Relaxed structures: PbCdSnTe3

Films of PbCdSnTe3 with (010) faces were cut to different thicknesses. Each has the bulk's composition, and bare surfaces. Indices refer to the conventional cell of the ordered crystal (Imm2). The in-plane lattice was held at the bulk's, and all atoms relaxed.

The (010) surface of PbCdSnTe3 (Imm2), 6.3 Å film, relaxed in r2SCAN:
12
Lattice="13.3364 0 0 0 4.4755 0 0 0 16.1435" pbc="T T F"
Te 2.346 2.238 6.053
Sn 4.418 0 6.415
Te 6.99 2.238 6.495
Pb 13.236 0 6.664
Te 10.957 2.238 6.808
Cd 8.731 0 7.227
Cd 2.063 2.238 8.917
Te 4.289 0 9.335
Pb 6.568 2.238 9.479
Te 0.321 0 9.648
Sn 11.087 2.238 9.729
Te 9.014 0 10.09

The (010) surface of PbCdSnTe3 (Imm2), 6.3 Å film, relaxed in PBEsol:
12
Lattice="13.1455 0 0 0 4.4202 0 0 0 16.1435" pbc="T T F"
Te 2.276 2.21 6.096
Te 6.8 2.21 6.537
Sn 4.409 0 6.618
Pb 13.118 0 6.625
Te 10.716 2.21 6.626
Cd 8.691 0 7.182
Cd 2.118 2.21 8.961
Te 4.144 0 9.518
Pb 6.546 2.21 9.519
Sn 10.981 2.21 9.525
Te 0.227 0 9.607
Te 8.848 0 10.048

The (010) surface of PbCdSnTe3 (Imm2), 9.4 Å film, relaxed in r2SCAN:
18
Lattice="13.3364 0 0 0 4.4755 0 0 0 19.2869" pbc="T T F"
Te 6.874 2.238 6.351
Pb 13.138 0 6.54
Te 10.963 2.238 6.476
Sn 4.454 0 6.632
Cd 8.689 0 6.739
Te 2.359 2.238 6.74
Te 0.125 0 9.643
Te 4.481 0 9.643
Te 9.079 0 9.643
Cd 2.16 2.238 9.643
Pb 6.748 2.238 9.643
Sn 11.148 2.238 9.643
Cd 8.689 0 12.548
Te 2.359 2.238 12.547
Sn 4.454 0 12.655
Pb 13.138 0 12.747
Te 10.963 2.238 12.811
Te 6.874 2.238 12.936

The (010) surface of PbCdSnTe3 (Imm2), 9.4 Å film, relaxed in PBEsol:
18
Lattice="13.1455 0 0 0 4.4202 0 0 0 19.2869" pbc="T T F"
Te 6.737 2.21 6.407
Te 10.758 2.21 6.502
Pb 13.015 0 6.574
Sn 4.456 0 6.652
Cd 8.664 0 6.754
Te 2.274 2.21 6.762
Te 0.091 0 9.643
Te 4.332 0 9.643
Te 8.884 0 9.643
Cd 2.159 2.21 9.643
Pb 6.629 2.21 9.643
Sn 10.977 2.21 9.643
Cd 8.664 0 12.533
Te 2.274 2.21 12.525
Sn 4.456 0 12.635
Pb 13.015 0 12.713
Te 10.758 2.21 12.785
Te 6.737 2.21 12.88

The (010) surface of PbCdSnTe3 (Imm2), 12.6 Å film, relaxed in r2SCAN:
24
Lattice="13.3364 0 0 0 4.4755 0 0 0 22.4304" pbc="T T F"
Te 2.314 2.238 6.376
Te 6.933 2.238 6.381
Sn 4.43 0 6.461
Pb 13.256 0 6.506
Te 10.9 2.238 6.566
Cd 8.766 0 6.949
Cd 2.159 2.238 9.336
Te 4.343 0 9.392
Te 0.153 0 9.506
Pb 6.651 2.238 9.46
Sn 11.113 2.238 9.534
Te 9.001 0 9.924
Te 2.333 2.238 12.507
Sn 4.445 0 12.896
Te 6.821 2.238 12.925
Pb 13.319 0 12.971
Te 11.011 2.238 13.038
Cd 8.827 0 13.095
Cd 2.098 2.238 15.482
Te 4.231 0 15.864
Pb 6.588 2.238 15.924
Te 0.265 0 16.05
Sn 11.098 2.238 15.97
Te 8.982 0 16.054

The (010) surface of PbCdSnTe3 (Imm2), 12.6 Å film, relaxed in PBEsol:
24
Lattice="13.1455 0 0 0 4.4202 0 0 0 22.4304" pbc="T T F"
Te 6.788 2.21 6.437
Te 2.269 2.21 6.472
Sn 4.43 0 6.616
Pb 13.088 0 6.581
Te 10.71 2.21 6.57
Cd 8.681 0 6.998
Cd 2.153 2.21 9.391
Te 4.253 0 9.544
Pb 6.565 2.21 9.513
Sn 10.972 2.21 9.541
Te 0.12 0 9.575
Te 8.845 0 9.943
Te 2.272 2.21 12.487
Sn 4.399 0 12.889
Pb 13.138 0 12.917
Te 6.693 2.21 12.855
Te 10.826 2.21 12.887
Cd 8.725 0 13.04
Cd 2.108 2.21 15.433
Pb 6.515 2.21 15.849
Sn 11.002 2.21 15.814
Te 4.137 0 15.86
Te 0.215 0 15.993
Te 8.842 0 15.958
